Relaxed structures: Ni6InGaN

The Ga and In atoms of Ni6InGaN were arranged in different patterns on the sites that they share. All patterns used one cell of 18 atoms with 4 of these sites, and the atoms and the lattice relaxed.

Ni6InGaN (I-4m2), relaxed in r2SCAN (VASP):
{"group": "I-4m2", "cell": {"a": 5.244, "c": 7.412}, "sites": [["Ga", "2d", 0, 0.5, 0.75], ["In", "2c", 0, 0.5, 0.25], ["N", "2a", 0, 0, 0], ["Ni", "4e", 0, 0, 0.2535], ["Ni", "8g", 0.2469, 0.2469, 0.5]]}

Ni6InGaN (I-4m2), relaxed in PBEsol (VASP):
{"group": "I-4m2", "cell": {"a": 5.222, "c": 7.382}, "sites": [["Ga", "2d", 0, 0.5, 0.75], ["In", "2c", 0, 0.5, 0.25], ["N", "2a", 0, 0, 0], ["Ni", "4e", 0, 0, 0.2534], ["Ni", "8g", 0.2469, 0.2469, 0.5]]}

Ni6InGaN (P42/mmc), relaxed in PBEsol (VASP):
{"group": "P4_2/mmc", "cell": {"a": 5.253, "c": 7.286}, "sites": [["Ga", "2f", 0.5, 0.5, 0.25], ["In", "2e", 0, 0, 0.25], ["N", "2c", 0, 0.5, 0], ["Ni", "4i", 0, 0.5, 0.2557], ["Ni", "8q", 0.2584, 0.2622, 0.5]]}

Ni6InGaN (P4/nmm), relaxed in PBEsol (VASP):
{"group": "P4/nmm", "origin": 2, "cell": {"a": 5.225, "c": 7.356}, "sites": [["Ga", "2a", 0.25, 0.75, 0], ["In", "2b", 0.25, 0.75, 0.5], ["N", "2c", 0.25, 0.25, 0.2503], ["Ni", "2c", 0.25, 0.25, 0.5039], ["Ni", "2c", 0.25, 0.25, 0.9958], ["Ni", "8j", 0.0027, 0.0027, 0.764]]}
